Relaxed structures: GaInSbAs

In GaInSbAs, a fraction x of the In atoms was replaced by Al. Every composition used one cell of 12 atoms with 3 of these sites, and the atoms and the lattice relaxed.

GaInSbAs (P1), relaxed in PBEsol (VASP):
12
Lattice="4.2733 -4.3149 0.0003 -4.2767 -0.0029 -6.1413 4.2882 4.3302 -6.1474" pbc="T T T"
In 2.14 -2.154 -9.102
In 2.146 2.167 -9.104
As -2.135 0.002 -7.574
As 2.144 0.008 -7.576
As 6.423 0.014 -7.578
Ga 0.005 0.002 -6.239
Ga 4.284 0.009 -6.241
Sb -0.003 -2.157 -4.727
Sb 4.276 -2.151 -4.729
Sb 4.282 2.17 -4.731
In 2.137 -2.157 -2.959
Ga 0.002 -0.001 -0.096

GaAlSbAs (P1), relaxed in PBEsol (VASP):
12
Lattice="4.1717 -4.1719 0.0004 -4.1734 -0.0012 -5.9151 4.182 4.1829 -5.9204" pbc="T T T"
Al 2.09 -2.084 -8.761
Al 2.094 2.092 -8.763
As 2.09 0.005 -7.399
As 6.265 0.009 -7.401
Ga 0.002 0.004 -6.02
Ga 4.178 0.008 -6.021
Sb 0 -2.084 -4.446
Sb 4.175 -2.08 -4.447
Sb 4.18 2.096 -4.449
Al 2.088 -2.086 -2.844
As 2.087 0.002 -1.482
Ga 0 0.001 -0.103
